Crystal record: PbSbAsO6 (P-31c)

This crystal was modelled from PbAs2O6 (P-31m) by replacing 50% of the As by Sb in an ordered pattern. Its cell repeats the parent's along one axis only, so it is a superlattice, whose gap and energy can be far from those of a well-mixed alloy.

The geometry is from PBEsol (GPAW, 800 eV cutoff) under symmetry constraints. Single-point runs followed with the hybrid HSE06 (VASP). Values from the machine-learned potential SevenNet-l3i5 follow a separate relaxation.

Computing times, on virtual CPUs of a shared server
Method | k-points | One run
PBEsol (GPAW) | 5×5×2 | 4.2 min on 4 CPUs
r2SCAN (VASP) | 5×5×2 | not given
HSE06 (VASP) | 3×3×1 | not given
SevenNet-l3i5 | n/a | under 1 s on 1 CPU
One run is the wall time to compute the 18-atom cell from scratch, at fixed geometry with those k-points, plus any analysis of its bands, orbitals and charges, which differs between methods.

The HSE06 k-mesh misses a band edge, which was reached by a step of 0.33 eV along the PBEsol bands. Spin-orbit coupling is left out of the properties listed below, though the crystal holds Pb. In PBEsol, the valence edge lies off the points of symmetry and was only roughly located, which at times puts the hole mass 10% or more off.

data_PbSbAsO6
_symmetry_space_group_name_H-M 'P-31c'
_symmetry_Int_Tables_number 163
_cell_length_a 5.13
_cell_length_b 5.13
_cell_length_c 10.807
_cell_angle_alpha 90
_cell_angle_beta 90
_cell_angle_gamma 120
loop_
_atom_site_label
_atom_site_fract_x
_atom_site_fract_y
_atom_site_fract_z
O1 0.0186 0.3906 0.1502
Sb1 0.6667 0.3333 0.25
As1 0.3333 0.6667 0.25
Pb1 0 0 0

Sb has 6 O at 1.99 Å; As has 6 O at 1.87 Å; Pb has 6 O at 2.54 Å.

At 0 K, SevenNet-l3i5 finds no imaginary vibration in a supercell of 72 atoms.

Property | Method and value
Band gap (eV) | PBEsol gives 1.99, HSE06 gives 3.29
Formation energy (eV/atom) | PBEsol gives −1.386, SevenNet-l3i5 gives −1.343
Volume per atom (Å³) | PBEsol gives 13.69, SevenNet-l3i5 gives 14.26
Bulk modulus (GPa) | SevenNet-l3i5 gives 99
Harmonic-mean electron mass (m_e) | PBEsol gives 0.367
Harmonic-mean hole mass (m_e) | PBEsol gives 0.64

In PBEsol the gap is indirect; the valence edge is mainly O p and Pb s.